Relaxed structures: TiV2

Films of TiV2 with (10-10) faces were cut to different thicknesses. Each has the bulk's composition, and bare surfaces. The in-plane lattice was held at the bulk's, and all atoms relaxed.

TiV2 (P63/mmc), relaxed in PBEsol:
{"group": "P6_3/mmc", "cell": {"a": 4.994, "c": 7.955}, "sites": [["Ti", "4f", "1/3", "2/3", 0.0637], ["V", "2a", 0, 0, 0], ["V", "6h", 0.172, 0.3441, 0.75]]}

TiV2 (P63/mmc), relaxed in r2SCAN+D3(BJ):
{"group": "P6_3/mmc", "cell": {"a": 5.015, "c": 7.93}, "sites": [["Ti", "4f", "1/3", "2/3", 0.0637], ["V", "2a", 0, 0, 0], ["V", "6h", 0.1721, 0.3443, 0.75]]}

The (10-10) surface of TiV2 (P63/mmc), 4.3 Å film, relaxed in r2SCAN:
12
Lattice="5.0582 0 0 0 7.9684 0 0 0 15.977" pbc="T T F"
V 2.529 1.992 6.599
Ti 0 0.557 6.745
Ti 0 3.428 6.745
V 1.192 5.976 7.224
V 3.866 5.976 7.224
V 2.529 0 7.988
V 2.529 3.984 7.988
V 1.192 1.992 8.752
V 3.866 1.992 8.752
Ti 0 4.541 9.232
Ti 0 7.412 9.232
V 2.529 5.976 9.378

The (10-10) surface of TiV2 (P63/mmc), 4.3 Å film, relaxed in PBEsol:
12
Lattice="4.9939 0 0 0 7.9548 0 0 0 15.977" pbc="T T F"
V 2.497 1.989 6.615
Ti 0 0.565 6.795
Ti 0 3.412 6.795
V 1.176 5.966 7.179
V 3.818 5.966 7.179
V 2.497 0 7.988
V 2.497 3.977 7.988
V 1.176 1.989 8.798
V 3.818 1.989 8.798
Ti 0 4.542 9.182
Ti 0 7.39 9.182
V 2.497 5.966 9.362

The (10-10) surface of TiV2 (P63/mmc), 4.3 Å film, relaxed in r2SCAN+D3(BJ):
12
Lattice="5.0153 0 0 0 7.9302 0 0 0 15.977" pbc="T T F"
V 2.508 1.983 6.581
Ti 0 0.557 6.737
Ti 0 3.408 6.737
V 1.179 5.948 7.205
V 3.836 5.948 7.205
V 2.508 0 7.988
V 2.508 3.965 7.988
V 1.179 1.983 8.772
V 3.836 1.983 8.772
Ti 0 4.522 9.24
Ti 0 7.373 9.24
V 2.508 5.948 9.396

The (10-10) surface of TiV2 (P63/mmc), 8.7 Å film, relaxed in r2SCAN:
24
Lattice="5.0582 0 0 0 7.9684 0 0 0 20.3028" pbc="T T F"
V 2.529 1.992 6.624
Ti 0 0.536 6.732
Ti 0 3.448 6.732
V 1.074 5.976 7.197
V 3.984 5.976 7.197
V 2.529 4.074 7.991
V 2.529 7.879 7.991
V 1.269 1.992 8.716
V 3.789 1.992 8.716
Ti 0 4.492 9.428
Ti 0 7.46 9.428
V 2.529 5.976 9.507
V 0 1.992 10.795
Ti 2.529 0.508 10.875
Ti 2.529 3.476 10.875
V 1.26 5.976 11.587
V 3.798 5.976 11.587
V 0 0.089 12.311
V 0 3.895 12.311
V 1.455 1.992 13.106
V 3.603 1.992 13.106
Ti 2.529 4.52 13.57
Ti 2.529 7.433 13.57
V 0 5.976 13.678

The (10-10) surface of TiV2 (P63/mmc), 8.7 Å film, relaxed in PBEsol:
24
Lattice="4.9939 0 0 0 7.9548 0 0 0 20.3028" pbc="T T F"
V 2.497 1.989 6.653
Ti 0 0.534 6.779
Ti 0 3.443 6.779
V 1.063 5.966 7.226
V 3.931 5.966 7.226
V 2.497 4.05 8.007
V 2.497 7.883 8.007
V 1.249 1.989 8.754
V 3.745 1.989 8.754
Ti 0 4.48 9.427
Ti 0 7.452 9.427
V 2.497 5.966 9.496
V 0 1.989 10.807
Ti 2.497 0.503 10.876
Ti 2.497 3.475 10.876
V 1.248 5.966 11.549
V 3.746 5.966 11.549
V 0 0.072 12.296
V 0 3.905 12.296
V 1.434 1.989 13.076
V 3.56 1.989 13.076
Ti 2.497 4.511 13.524
Ti 2.497 7.421 13.524
V 0 5.966 13.65

The (10-10) surface of TiV2 (P63/mmc), 8.7 Å film, relaxed in r2SCAN+D3(BJ):
24
Lattice="5.0153 0 0 0 7.9302 0 0 0 20.3028" pbc="T T F"
V 2.508 1.983 6.61
Ti 0 0.534 6.719
Ti 0 3.431 6.719
V 1.074 5.948 7.187
V 3.942 5.948 7.187
V 2.508 4.054 7.993
V 2.508 7.841 7.993
V 1.256 1.983 8.713
V 3.76 1.983 8.713
Ti 0 4.471 9.426
Ti 0 7.424 9.426
V 2.508 5.948 9.51
V 0 1.983 10.793
Ti 2.508 0.506 10.877
Ti 2.508 3.459 10.877
V 1.252 5.948 11.59
V 3.763 5.948 11.59
V 0 0.089 12.309
V 0 3.876 12.309
V 1.434 1.983 13.116
V 3.581 1.983 13.116
Ti 2.508 4.499 13.584
Ti 2.508 7.396 13.584
V 0 5.948 13.693

The (10-10) surface of TiV2 (P63/mmc), 13.0 Å film, relaxed in r2SCAN:
36
Lattice="5.0582 0 0 0 7.9684 0 0 0 24.6285" pbc="T T F"
V 2.529 1.992 6.61
Ti 0 0.533 6.708
Ti 0 3.451 6.708
V 1.067 5.976 7.13
V 3.992 5.976 7.13
V 2.529 4.101 7.959
V 2.529 7.851 7.959
V 1.261 1.992 8.67
V 3.797 1.992 8.67
Ti 0 4.519 9.378
Ti 0 7.433 9.378
V 2.529 5.976 9.498
Ti 2.529 0.487 10.816
V 0 1.992 10.762
Ti 2.529 3.497 10.816
V 1.3 5.976 11.631
V 3.759 5.976 11.631
V 0 0 12.314
V 0 3.984 12.314
V 1.3 1.992 12.998
V 3.759 1.992 12.998
Ti 2.529 4.471 13.813
Ti 2.529 7.481 13.813
V 0 5.976 13.866
V 2.529 1.992 15.13
Ti 0 0.535 15.25
Ti 0 3.449 15.25
V 1.261 5.976 15.958
V 3.797 5.976 15.958
V 2.529 0.117 16.67
V 2.529 3.867 16.67
V 1.067 1.992 17.498
V 3.992 1.992 17.498
Ti 0 4.518 17.92
Ti 0 7.435 17.92
V 2.529 5.976 18.018

The (10-10) surface of TiV2 (P63/mmc), 13.0 Å film, relaxed in PBEsol:
36
Lattice="4.9939 0 0 0 7.9548 0 0 0 24.6285" pbc="T T F"
V 2.497 1.989 6.677
Ti 0 0.547 6.795
Ti 0 3.431 6.795
V 1.046 5.966 7.203
V 3.948 5.966 7.203
V 2.497 4.064 8.002
V 2.497 7.869 8.002
V 1.248 1.989 8.771
V 3.746 1.989 8.771
Ti 0 4.503 9.418
Ti 0 7.429 9.418
V 2.497 5.966 9.483
V 0 1.989 10.801
Ti 2.497 0.486 10.857
Ti 2.497 3.492 10.857
V 1.286 5.966 11.596
V 3.708 5.966 11.596
V 0 0 12.314
V 0 3.977 12.314
V 1.286 1.989 13.033
V 3.708 1.989 13.033
Ti 2.497 4.463 13.772
V 0 5.966 13.827
Ti 2.497 7.469 13.772
V 2.497 1.989 15.145
Ti 0 0.526 15.211
Ti 0 3.452 15.211
V 1.248 5.966 15.858
V 3.746 5.966 15.858
V 2.497 0.086 16.627
V 2.497 3.891 16.627
V 1.046 1.989 17.426
V 3.948 1.989 17.426
Ti 0 4.524 17.834
Ti 0 7.408 17.834
V 2.497 5.966 17.951

The (10-10) surface of TiV2 (P63/mmc), 13.0 Å film, relaxed in r2SCAN+D3(BJ):
36
Lattice="5.0153 0 0 0 7.9302 0 0 0 24.6285" pbc="T T F"
V 2.508 1.983 6.614
Ti 0 0.539 6.712
Ti 0 3.426 6.712
V 1.06 5.948 7.138
V 3.956 5.948 7.138
V 2.508 4.075 7.97
V 2.508 7.821 7.97
V 1.254 1.983 8.7
V 3.762 1.983 8.7
Ti 0 4.497 9.392
Ti 0 7.399 9.392
V 2.508 5.948 9.499
Ti 2.508 0.484 10.83
V 0 1.983 10.771
Ti 2.508 3.481 10.83
V 1.291 5.948 11.623
V 3.725 5.948 11.623
V 0 0 12.314
V 0 3.965 12.314
V 1.291 1.983 13.006
V 3.725 1.983 13.006
Ti 2.508 4.45 13.798
Ti 2.508 7.446 13.798
V 0 5.948 13.858
V 2.508 1.983 15.13
Ti 0 0.531 15.236
Ti 0 3.434 15.236
V 1.254 5.948 15.928
V 3.762 5.948 15.928
V 2.508 0.109 16.658
V 2.508 3.856 16.658
V 1.06 1.983 17.491
V 3.956 1.983 17.491
Ti 0 4.504 17.916
Ti 0 7.391 17.916
V 2.508 5.948 18.015
